Relaxed structures: LiIrSi2O6

In LiIrSi2O6, every Ir atom was replaced by Co, Ru, Rh or Bi. Each began in the structure of LiIrSi2O6, and the atoms and the lattice relaxed within its symmetry.

LiIrSi2O6 (R3), relaxed in HSE06 (our DFT code):
{"group": "R3", "cell": {"a": 4.832, "c": 12.604}, "sites": [["Ir", "3a", 0, 0, 0.5193], ["Li", "3a", 0, 0, 0.0026], ["O", "9b", 0.0563, 0.722, 0.2893], ["O", "9b", 0.0635, 0.3402, 0.7894], ["Si", "3a", 0, 0, 0.2145], ["Si", "3a", 0, 0, 0.724]]}

LiIrSi2O6 (R3), relaxed in SOGGA (VASP):
{"group": "R3", "cell": {"a": 4.849, "c": 12.581}, "sites": [["Ir", "3a", 0, 0, 0.481], ["Li", "3a", 0, 0, 0.9977], ["O", "9b", 0.0082, 0.3963, 0.544], ["O", "9b", 0.0529, 0.7194, 0.3766], ["Si", "3a", 0, 0, 0.2772], ["Si", "3a", 0, 0, 0.7859]]}

LiCoSi2O6 (R3), relaxed in PBEsol (our DFT code):
{"group": "R3", "cell": {"a": 4.681, "c": 12.495}, "sites": [["Co", "3a", 0, 0, 0.4762], ["Li", "3a", 0, 0, 0.9988], ["O", "9b", 0.0083, 0.3738, 0.542], ["O", "9b", 0.0144, 0.6195, 0.0456], ["Si", "3a", 0, 0, 0.2781], ["Si", "3a", 0, 0, 0.7875]]}

LiCoSi2O6 (R3), relaxed in r2SCAN (our DFT code):
{"group": "R3", "cell": {"a": 4.677, "c": 12.484}, "sites": [["Co", "3a", 0, 0, 0.5233], ["Li", "3a", 0, 0, 0.0019], ["O", "9b", 0.0421, 0.3408, 0.7912], ["O", "9b", 0.0622, 0.7151, 0.2875], ["Si", "3a", 0, 0, 0.2129], ["Si", "3a", 0, 0, 0.722]]}

LiCoSi2O6 (R3), relaxed in SOGGA (VASP):
{"group": "R3", "cell": {"a": 4.676, "c": 12.482}, "sites": [["Co", "3a", 0, 0, 0.5237], ["Li", "3a", 0, 0, 0.0018], ["O", "9b", 0.0402, 0.3419, 0.7912], ["O", "9b", 0.0612, 0.7135, 0.2877], ["Si", "3a", 0, 0, 0.2124], ["Si", "3a", 0, 0, 0.7216]]}

LiRuSi2O6 (R3), spin-polarized, relaxed in PBEsol (our DFT code):
{"group": "R3", "cell": {"a": 4.835, "c": 12.57}, "sites": [["Li", "3a", 0, 0, 0.0013], ["O", "9b", 0.06, 0.7225, 0.2899], ["O", "9b", 0.0632, 0.3408, 0.7902], ["Ru", "3a", 0, 0, 0.5176], ["Si", "3a", 0, 0, 0.2145], ["Si", "3a", 0, 0, 0.7225]]}

LiRuSi2O6 (R3), spin-polarized, relaxed in r2SCAN (our DFT code):
{"group": "R3", "cell": {"a": 4.841, "c": 12.526}, "sites": [["Li", "3a", 0, 0, 0.0012], ["O", "9b", 0.062, 0.7233, 0.2899], ["O", "9b", 0.0677, 0.3399, 0.7908], ["Ru", "3a", 0, 0, 0.5138], ["Si", "3a", 0, 0, 0.2153], ["Si", "3a", 0, 0, 0.7241]]}

LiRuSi2O6 (R3), spin-polarized, relaxed in SOGGA (VASP):
{"group": "R3", "cell": {"a": 4.828, "c": 12.548}, "sites": [["Li", "3a", 0, 0, 0.0015], ["O", "9b", 0.0597, 0.7221, 0.2902], ["O", "9b", 0.0632, 0.341, 0.7903], ["Ru", "3a", 0, 0, 0.5174], ["Si", "3a", 0, 0, 0.2142], ["Si", "3a", 0, 0, 0.7219]]}

LiRhSi2O6 (R3), relaxed in PBEsol (our DFT code):
{"group": "R3", "cell": {"a": 4.816, "c": 12.598}, "sites": [["Li", "3a", 0, 0, 0.0014], ["O", "9b", 0.0581, 0.7207, 0.2897], ["O", "9b", 0.0619, 0.3416, 0.7898], ["Rh", "3a", 0, 0, 0.5198], ["Si", "3a", 0, 0, 0.2135], ["Si", "3a", 0, 0, 0.7232]]}

LiRhSi2O6 (R3), relaxed in r2SCAN (our DFT code):
{"group": "R3", "cell": {"a": 4.817, "c": 12.589}, "sites": [["Li", "3a", 0, 0, 0.998], ["O", "9b", 0.0034, 0.6104, 0.0438], ["O", "9b", 0.0075, 0.3982, 0.5436], ["Rh", "3a", 0, 0, 0.4809], ["Si", "3a", 0, 0, 0.2763], ["Si", "3a", 0, 0, 0.7862]]}

LiRhSi2O6 (R3), relaxed in SOGGA (VASP):
{"group": "R3", "cell": {"a": 4.809, "c": 12.575}, "sites": [["Li", "3a", 0, 0, 0.9982], ["O", "9b", 0.0043, 0.6131, 0.0435], ["O", "9b", 0.0085, 0.395, 0.5435], ["Rh", "3a", 0, 0, 0.4804], ["Si", "3a", 0, 0, 0.2775], ["Si", "3a", 0, 0, 0.7868]]}

LiBiSi2O6 (R3), relaxed in PBEsol (our DFT code):
{"group": "R3", "cell": {"a": 5.047, "c": 12.408}, "sites": [["Bi", "3a", 0, 0, 0.5265], ["Li", "3a", 0, 0, 0.0069], ["O", "9b", 0.0019, 0.5648, 0.0343], ["O", "9b", 0.0039, 0.4625, 0.5352], ["Si", "3a", 0, 0, 0.2814], ["Si", "3a", 0, 0, 0.7802]]}

LiBiSi2O6 (R3), relaxed in r2SCAN (our DFT code):
{"group": "R3", "cell": {"a": 5.045, "c": 12.42}, "sites": [["Bi", "3a", 0, 0, 0.4755], ["Li", "3a", 0, 0, 0.9953], ["O", "9b", 0.1077, 0.7717, 0.2981], ["O", "9b", 0.1305, 0.3373, 0.7975], ["Si", "3a", 0, 0, 0.2199], ["Si", "3a", 0, 0, 0.7189]]}

LiBiSi2O6 (R3), relaxed in SOGGA (VASP):
{"group": "R3", "cell": {"a": 5.041, "c": 12.385}, "sites": [["Bi", "3a", 0, 0, 0.5274], ["Li", "3a", 0, 0, 0.0085], ["O", "9b", 0.0016, 0.5652, 0.0338], ["O", "9b", 0.0037, 0.4625, 0.5348], ["Si", "3a", 0, 0, 0.2815], ["Si", "3a", 0, 0, 0.7804]]}
